Relaxed structures: MgPtPdAg

One point defect at a time was put into MgPtPdAg: Mg-on-Pd antisite; Pt-on-Ag antisite; Mg-on-Pt antisite. The perfect cell has 32 atoms. Its lattice was held, and the atoms relaxed.

MgPtPdAg (Pmmm), relaxed in PBEsol:
{"group": "Pmmm", "cell": {"a": 3.864, "b": 3.982, "c": 4.019}, "sites": [["Ag", "1g", 0, 0.5, 0.5], ["Mg", "1a", 0, 0, 0], ["Pd", "1d", 0.5, 0, 0.5], ["Pt", "1f", 0.5, 0.5, 0]]}

A neutral Mg-on-Pd antisite in MgPtPdAg (Pmmm), 32-atom cell, relaxed in r2SCAN:
{"group": "Fmmm", "cell": {"a": 8.167, "b": 15.399, "c": 16.051}, "sites": [["Ag", "16m", 0, 0.1245, 0.1262], ["Ag", "16m", 0, 0.1254, 0.376], ["Mg", "4b", 0, 0, 0.5], ["Mg", "16k", 0.25, 0.1227, 0.25], ["Mg", "16o", 0.237, 0.1317, 0], ["Pd", "4a", 0, 0, 0], ["Pd", "8c", 0, 0.25, 0.25], ["Pd", "8h", 0, 0.2473, 0.5], ["Pd", "8i", 0, 0, 0.2521], ["Pt", "16j", 0.25, 0.25, 0.1273], ["Pt", "16n", 0.2477, 0, 0.3802]]}

A neutral Mg-on-Pd antisite in MgPtPdAg (Pmmm), 32-atom cell, relaxed in PBEsol:
{"group": "Fmmm", "cell": {"a": 8.038, "b": 15.457, "c": 15.928}, "sites": [["Ag", "16m", 0, 0.1246, 0.3738], ["Ag", "16m", 0, 0.1253, 0.1241], ["Mg", "4a", 0, 0, 0], ["Mg", "16k", 0.25, 0.1233, 0.25], ["Mg", "16o", 0.2374, 0.131, 0.5], ["Pd", "4b", 0, 0, 0.5], ["Pd", "8c", 0, 0.25, 0.25], ["Pd", "8h", 0, 0.2472, 0], ["Pd", "8i", 0, 0, 0.248], ["Pt", "16j", 0.25, 0.25, 0.1268], ["Pt", "16n", 0.2486, 0, 0.1209]]}

A neutral Pt-on-Ag antisite in MgPtPdAg (Pmmm), 32-atom cell, relaxed in r2SCAN:
{"group": "Fmmm", "cell": {"a": 8.167, "b": 15.399, "c": 16.051}, "sites": [["Ag", "4b", 0, 0, 0.5], ["Ag", "8c", 0, 0.25, 0.25], ["Ag", "8h", 0, 0.249, 0.5], ["Ag", "8i", 0, 0, 0.2518], ["Mg", "16j", 0.25, 0.25, 0.1246], ["Mg", "16n", 0.2444, 0, 0.1237], ["Pd", "16m", 0, 0.1249, 0.1255], ["Pd", "16m", 0, 0.125, 0.3756], ["Pt", "4a", 0, 0, 0], ["Pt", "16k", 0.25, 0.125, 0.25], ["Pt", "16o", 0.2479, 0.1238, 0]]}

A neutral Pt-on-Ag antisite in MgPtPdAg (Pmmm), 32-atom cell, relaxed in PBEsol:
{"group": "Fmmm", "cell": {"a": 8.038, "b": 15.457, "c": 15.928}, "sites": [["Ag", "4a", 0, 0, 0], ["Ag", "8c", 0, 0.25, 0.25], ["Ag", "8h", 0, 0.2493, 0], ["Ag", "8i", 0, 0, 0.2484], ["Mg", "16j", 0.25, 0.25, 0.1245], ["Mg", "16n", 0.2457, 0, 0.3758], ["Pd", "16m", 0, 0.1246, 0.3746], ["Pd", "16m", 0, 0.125, 0.1245], ["Pt", "4b", 0, 0, 0.5], ["Pt", "16k", 0.25, 0.1252, 0.25], ["Pt", "16o", 0.2483, 0.1236, 0.5]]}

A neutral Mg-on-Pt antisite in MgPtPdAg (Pmmm), 32-atom cell, relaxed in r2SCAN:
{"group": "Fmmm", "cell": {"a": 8.167, "b": 15.399, "c": 16.051}, "sites": [["Ag", "16k", 0.25, 0.1241, 0.25], ["Ag", "16o", 0.2499, 0.1256, 0.5], ["Mg", "4b", 0, 0, 0.5], ["Mg", "16m", 0, 0.1237, 0.1251], ["Mg", "16m", 0, 0.1316, 0.3691], ["Pd", "16j", 0.25, 0.25, 0.1251], ["Pd", "16n", 0.2409, 0, 0.3768], ["Pt", "4a", 0, 0, 0], ["Pt", "8c", 0, 0.25, 0.25], ["Pt", "8h", 0, 0.2472, 0.5], ["Pt", "8i", 0, 0, 0.2515]]}

A neutral Mg-on-Pt antisite in MgPtPdAg (Pmmm), 32-atom cell, relaxed in PBEsol:
{"group": "Fmmm", "cell": {"a": 8.038, "b": 15.457, "c": 15.928}, "sites": [["Ag", "16k", 0.25, 0.1243, 0.25], ["Ag", "16o", 0.2498, 0.1255, 0], ["Mg", "4a", 0, 0, 0], ["Mg", "16m", 0, 0.124, 0.3749], ["Mg", "16m", 0, 0.1309, 0.1305], ["Pd", "16j", 0.25, 0.25, 0.1251], ["Pd", "16n", 0.243, 0, 0.1235], ["Pt", "4b", 0, 0, 0.5], ["Pt", "8c", 0, 0.25, 0.25], ["Pt", "8h", 0, 0.2476, 0], ["Pt", "8i", 0, 0, 0.2485]]}
